Relaxed structures: PtNiGeSi

Biaxial strain was applied to PtNiGeSi in the (100) plane. Positive strain is tensile. The atoms and the rest of the lattice relaxed, so that the only stress is the imposed one.

PtNiGeSi (P21), +1% biaxial strain in the (100) plane, relaxed in PBEsol (VASP):
{"group": "P2_1", "cell": {"a": 4.859, "b": 4.59, "c": 5.07, "beta": 100.16}, "sites": [["Ge", "2a", 0.1523, 0.1518, 0.5435], ["Ni", "2a", 0.3731, 0.6422, 0.566], ["Pt", "2a", 0.194, 0.3566, 0.0394], ["Si", "2a", 0.3486, 0.8494, 0.1012]]}

PtNiGeSi (P21), +2% biaxial strain in the (100) plane, relaxed in PBEsol (VASP):
{"group": "P2_1", "cell": {"a": 4.806, "b": 4.636, "c": 5.12, "beta": 100.56}, "sites": [["Ge", "2a", 0.1501, 0.1557, 0.5456], ["Ni", "2a", 0.3764, 0.6423, 0.5627], ["Pt", "2a", 0.1948, 0.3545, 0.0429], ["Si", "2a", 0.3478, 0.8474, 0.1031]]}

PtNiGeSi (P21), +3% biaxial strain in the (100) plane, relaxed in PBEsol (VASP):
{"group": "P2_1", "cell": {"a": 4.759, "b": 4.681, "c": 5.17, "beta": 100.97}, "sites": [["Ge", "2a", 0.1474, 0.1606, 0.5475], ["Ni", "2a", 0.3803, 0.6411, 0.5586], ["Pt", "2a", 0.1955, 0.3526, 0.046], ["Si", "2a", 0.3473, 0.8457, 0.105]]}

PtNiGeSi (P21), +3% biaxial strain in the (100) plane, other dimensions held, relaxed in PBEsol (VASP):
{"group": "P2_1", "cell": {"a": 4.923, "b": 4.681, "c": 5.17, "beta": 100.15}, "sites": [["Ge", "2a", 0.1503, 0.1601, 0.542], ["Ni", "2a", 0.3782, 0.6378, 0.5618], ["Pt", "2a", 0.199, 0.3546, 0.0373], ["Si", "2a", 0.3453, 0.8475, 0.104]]}
